Crystal record: MoCu2 (R-3m)

MoCu2 was modelled from MoPd2 (R-3m) by replacing Pd by Cu.

How was it computed?
The DFT code relaxed the cell in r2SCAN, with the DFT code's soft PAW datasets, plane waves to 500 eV, Gaussian smearing of 0.1 eV. A copy was also relaxed with the hybrid HSE06.

Computing times, on virtual CPUs of a shared AMD EPYC server
Method | k-points | One run
r2SCAN | 15×15×15 | 48 s on 1 CPU
r2SCAN+SOC | 15×15×15 | 53 s on 2 CPUs
HSE06 | 12×12×12 | 27 s on 6 CPUs
One run is the wall time to compute the 3-atom cell from scratch, at fixed geometry with those k-points, plus any analysis of its bands, orbitals and charges, which differs between methods.

A machine-learned potential finds that this structure, once disturbed, distorts and gains at least 20 meV per atom. The plasma energy is the unscreened one, from the bands' slopes on the Fermi surface, which was sampled on a fine grid of its own, and not on the k-mesh. It is not the plasmon's energy, which is shifted by transitions between bands. Among metals that have been measured, Drude fits to optical data mostly come within 10% of such values for simple and noble metals. They are up to about 40% lower for transition metals and their compounds, and lower still for strongly correlated ones. The mean over directions is a root mean square. The product ρλ of resistivity and mean free path follows from the Fermi surface alone, which was sampled on a fine grid of its own, and not on the k-mesh. It assumes one mean free path λ for all electrons, and gives neither ρ nor λ by itself. The smaller it is, the less resistivity a thin film's or wire's surfaces add. As a guide to real films it is rough: among metals that have been measured, fits to resistivity against thickness match it for some, and are larger for most, at times tenfold. The mean over directions is a harmonic one. HSE06 tends to make a metal's bands too wide and its moments too large, so a GGA is often nearer to measurement.

Where are the atoms?
data_MoCu2
_symmetry_space_group_name_H-M 'R-3m'
_symmetry_Int_Tables_number 166
_cell_length_a 2.635
_cell_length_b 2.635
_cell_length_c 19.729
_cell_angle_alpha 90
_cell_angle_beta 90
_cell_angle_gamma 120
loop_
_atom_site_label
_atom_site_fract_x
_atom_site_fract_y
_atom_site_fract_z
Mo1 0 0 0
Cu1 0 0 0.2185

What does the calculation predict?
Property | r2SCAN | HSE06
Formation energy (eV/atom) | 0.296 | 0.344
Volume per atom (Å³) | 13.18 | 13.40
Drude plasma energy (mean over directions), in eV | 7.53 | n/a
Resistivity times mean free path, ρλ (mean over directions), in 10⁻¹⁶ Ω m² | 6.59 | n/a

It has no band gap in r2SCAN, and the states at the Fermi level are mainly Mo d. It has none in HSE06 either.

What is known of its stability?
At 0 K, PBEsol in a DFT program finds no imaginary vibration at the zone centre, though the machine-learned potential PET-MAD-S 1.6 finds it unstable against strain. In r2SCAN it is unstable against its elements.